Relaxed structures: TiGeO4

In TiGeO4, every Ge atom was replaced by Si or Sn. Each began in the structure of TiGeO4, and the atoms and the lattice relaxed within its symmetry.

TiGeO4 (I-4m2), relaxed in LDA (GPAW):
{"group": "I-4m2", "cell": {"a": 3.675, "c": 9.618}, "sites": [["Ge", "2c", 0, 0.5, 0.25], ["O", "4e", 0, 0, 0.2072], ["O", "4f", 0, 0.5, 0.0537], ["Ti", "2a", 0, 0, 0]]}

TiGeO4 (I-4m2), relaxed in AM05 (SIESTA):
{"group": "I-4m2", "cell": {"a": 3.724, "c": 9.777}, "sites": [["Ge", "2c", 0, 0.5, 0.25], ["O", "4e", 0, 0, 0.2044], ["O", "4f", 0, 0.5, 0.0532], ["Ti", "2a", 0, 0, 0]]}

TiSiO4 (I-4m2), relaxed in HSE06 (VASP):
{"group": "I-4m2", "cell": {"a": 3.59, "c": 9.265}, "sites": [["O", "4e", 0, 0, 0.2171], ["O", "4f", 0, 0.5, 0.0621], ["Si", "2c", 0, 0.5, 0.25], ["Ti", "2a", 0, 0, 0]]}

TiSiO4 (I-4m2), relaxed in LDA (GPAW):
{"group": "I-4m2", "cell": {"a": 3.573, "c": 9.28}, "sites": [["O", "4e", 0, 0, 0.2169], ["O", "4f", 0, 0.5, 0.0618], ["Si", "2c", 0, 0.5, 0.25], ["Ti", "2a", 0, 0, 0]]}

TiSiO4 (I-4m2), relaxed in mBEEF (VASP):
{"group": "I-4m2", "cell": {"a": 3.594, "c": 9.271}, "sites": [["O", "4e", 0, 0, 0.2173], ["O", "4f", 0, 0.5, 0.0625], ["Si", "2c", 0, 0.5, 0.25], ["Ti", "2a", 0, 0, 0]]}

TiSiO4 (I-4m2), relaxed in AM05 (SIESTA):
{"group": "I-4m2", "cell": {"a": 3.607, "c": 9.324}, "sites": [["O", "4e", 0, 0, 0.2165], ["O", "4f", 0, 0.5, 0.0619], ["Si", "2c", 0, 0.5, 0.25], ["Ti", "2a", 0, 0, 0]]}

TiSiO4 (I-4m2), held on the lattice of TiGeO4, relaxed in HSE06 (VASP):
{"group": "I-4m2", "cell": {"a": 3.692, "c": 9.613}, "sites": [["O", "4e", 0, 0, 0.2122], ["O", "4f", 0, 0.5, 0.0653], ["Si", "2c", 0, 0.5, 0.25], ["Ti", "2a", 0, 0, 0]]}

TiSiO4 (I-4m2), held on the lattice of TiGeO4, relaxed in PBEsol (Quantum ESPRESSO):
{"group": "I-4m2", "cell": {"a": 3.697, "c": 9.667}, "sites": [["O", "4e", 0, 0, 0.212], ["O", "4f", 0, 0.5, 0.0654], ["Si", "2c", 0, 0.5, 0.25], ["Ti", "2a", 0, 0, 0]]}

TiSiO4 (I-4m2), held on the lattice of TiGeO4, relaxed in r2SCAN (VASP):
{"group": "I-4m2", "cell": {"a": 3.708, "c": 9.629}, "sites": [["O", "4e", 0, 0, 0.2133], ["O", "4f", 0, 0.5, 0.0655], ["Si", "2c", 0, 0.5, 0.25], ["Ti", "2a", 0, 0, 0]]}

TiSiO4 (I-4m2), held on the lattice of TiGeO4, relaxed in LDA (GPAW):
{"group": "I-4m2", "cell": {"a": 3.675, "c": 9.616}, "sites": [["O", "4e", 0, 0, 0.2121], ["O", "4f", 0, 0.5, 0.0648], ["Si", "2c", 0, 0.5, 0.25], ["Ti", "2a", 0, 0, 0]]}

TiSiO4 (I-4m2), held on the lattice of TiGeO4, relaxed in mBEEF (VASP):
{"group": "I-4m2", "cell": {"a": 3.703, "c": 9.587}, "sites": [["O", "4e", 0, 0, 0.2128], ["O", "4f", 0, 0.5, 0.0655], ["Si", "2c", 0, 0.5, 0.25], ["Ti", "2a", 0, 0, 0]]}

TiSiO4 (I-4m2), held on the lattice of TiGeO4, relaxed in AM05 (SIESTA):
{"group": "I-4m2", "cell": {"a": 3.724, "c": 9.777}, "sites": [["O", "4e", 0, 0, 0.2104], ["O", "4f", 0, 0.5, 0.0657], ["Si", "2c", 0, 0.5, 0.25], ["Ti", "2a", 0, 0, 0]]}
